Tetragonal MgCd2HgTe4 from first principles

The starting structure is that of MgCdTe2 (P-4m2), with 1/2 of the Mg replaced by Hg in one ordered arrangement.

We optimised the atoms and lattice with plane-wave r2SCAN in our DFT code, keeping the symmetry. We then ran the hybrid HSE06 (VASP) on the result.

Computing times, on virtual CPUs of a shared AMD EPYC server
Method | k-points | One run
r2SCAN (our DFT code) | 5×5×5 | 81 s on 1 CPU
GLLB-SC (GPAW) | 5×5×5 | not given
HLE17 (VASP) | 5×5×5 | not given
HSE06 (VASP) | 3×3×3 | not given
DD-RSH-CAM (our DFT code) | 3×3×3 | 81 s on 2 CPUs
One run is the wall time to compute the 8-atom cell from scratch, at fixed geometry with those k-points, plus any analysis of its bands, orbitals and charges, which differs between methods. One run of DD-RSH-CAM (our DFT code) leaves out the run for its permittivity.

Spin-orbit coupling is left out of the properties listed below, though the crystal holds Hg and Te. For the thermal conductivity, force constants were fitted to randomly displaced supercells, with k-meshes of their own, for the phonons' Boltzmann equation with three-phonon, four-phonon and isotope scattering. The crystal is perfect, ordered and at its 0 K volume, and conduction and scattering by electrons are left out. With r2SCAN or PBEsol, half of about 90 measured crystals came within a fifth and nine in ten within a factor of 2, not counting the softest and most anharmonic, for which no value is given. Heat that tunnels between modes is added, by Wigner's formula. A random alloy can conduct several times less than an ordered one, and tens of times less if its masses differ widely. A learned potential lacks long-range dipole forces, and is typically 10 to 25% from DFT.

Property | r2SCAN | HSE06
Band gap (eV) | 1.19 | 1.53
Formation energy (eV/atom) | −0.592 | n/a
Volume per atom (Å³) | 34.93 | n/a
Mean lattice thermal conductivity at 300 K (W/(m K)) | 1.77 | n/a

In r2SCAN the gap is direct; the valence edge is mainly Te p; the conduction edge is mainly Cd s, Te s and Hg s. All-electron LDA (VWN) in the program FLEUR disagrees on the band gap, giving 0.51 eV. Local-orbital PBEsol in the program GPAW disagrees on the band gap, giving 0.64 eV.

At 0 K, r2SCAN finds no imaginary vibration at the zone centre.

The crystal is tetragonal (I-42m). Its primitive cell in POSCAR format:
MgCd2HgTe4
1.0
-3.2655 3.2655 6.5507
3.2655 -3.2655 6.5507
3.2655 3.2655 -6.5507
Mg Cd Te Hg
1 2 4 1
Direct
0 0 0
0.75 0.25 0.5
0.25 0.75 0.5
0.1223 0.6294 0
0.8777 0.8777 0.5071
0.6294 0.1223 0
0.3706 0.3706 0.4929
0.5 0.5 0